Ti4Pt4Pb3Si (Amm2)

This crystal was modelled from Ti4Pt4Ge3Si (Amm2; itself made from TiPtGe by substitution) by replacing Ge by Pb.

Our DFT code relaxed the cell in r2SCAN, with our DFT code's soft PAW datasets, plane waves to 500 eV, Gaussian smearing of 0.02 eV. That geometry also served for the hybrid HSE06 (VASP).

Computing times, on virtual CPUs of a shared AMD EPYC server
Method | k-points | One run
r2SCAN (our DFT code) | 6×4×4 | 98 s on 1 CPU
r2SCAN+SOC (our DFT code) | 6×4×4 | 2.8 min on 2 CPUs
TASK (GPAW) | 6×4×4 | not given
HSE06 (VASP) | 3×2×2 | not given
DD-RSH-CAM (our DFT code) | 3×2×2 | 85 s on 1 CPU
One run is the wall time to compute the 12-atom cell from scratch, at fixed geometry with those k-points, plus any analysis of its bands, orbitals and charges, which differs between methods. One run of DD-RSH-CAM (our DFT code) leaves out the run for its permittivity.

Spin-orbit coupling is left out of the properties listed below, though the crystal holds Pb and Pt. For the thermal conductivity, force constants were fitted to randomly displaced supercells, with k-meshes of their own, for the phonons' Boltzmann equation with three-phonon, four-phonon and isotope scattering. The crystal is perfect, ordered and at its 0 K volume, and conduction and scattering by electrons are left out. With r2SCAN or PBEsol, half of about 90 measured crystals came within a fifth and nine in ten within a factor of 2, not counting the softest and most anharmonic, for which no value is given. A random alloy can conduct several times less than an ordered one, and tens of times less if its masses differ widely. A learned potential lacks long-range dipole forces, and is typically 10 to 25% from DFT.

Orthorhombic, Amm2 (No. 38), with a = 4.343 Å, b = 8.802 Å, c = 12.396 Å
Si 2b (1/2, 0, 0.7502)
Ti 4d (0, 0.257, 0.2511), 2b (1/2, 0, 0.5026), 2b (1/2, 0, 0.9926)
Pb 4d (0, 0.245, 0.0006), 2b (1/2, 0, 0.2443)
Pt 4e (1/2, 0.271, 0.1345), 2a (0, 0, 0.8614), 2a (0, 0, 0.3764)

At 0 K, r2SCAN finds no imaginary vibration at the zone centre.

Band gap (eV): r2SCAN gives 0.63, HSE06 gives 0.90
Formation energy (eV/atom): r2SCAN gives −0.727
Volume per atom (Å³): r2SCAN gives 19.75
Mean lattice thermal conductivity at 300 K (W/(m K)): r2SCAN gives 7.5

In r2SCAN the gap is nearly direct; the valence edge is mainly Ti d; the conduction edge is mainly Ti d.